Relaxed structures: NaSb

In NaSb, every Sb atom was replaced by As, Sn or Pb. Each began in the structure of NaSb, and the atoms and the lattice relaxed within its symmetry.

NaAs (P4/mmm), held on the lattice of NaSb, relaxed in PBEsol (GPAW):
{"group": "P4/mmm", "cell": {"a": 3.237, "c": 4.81}, "sites": [["As", "1a", 0, 0, 0], ["Na", "1d", 0.5, 0.5, 0.5]]}
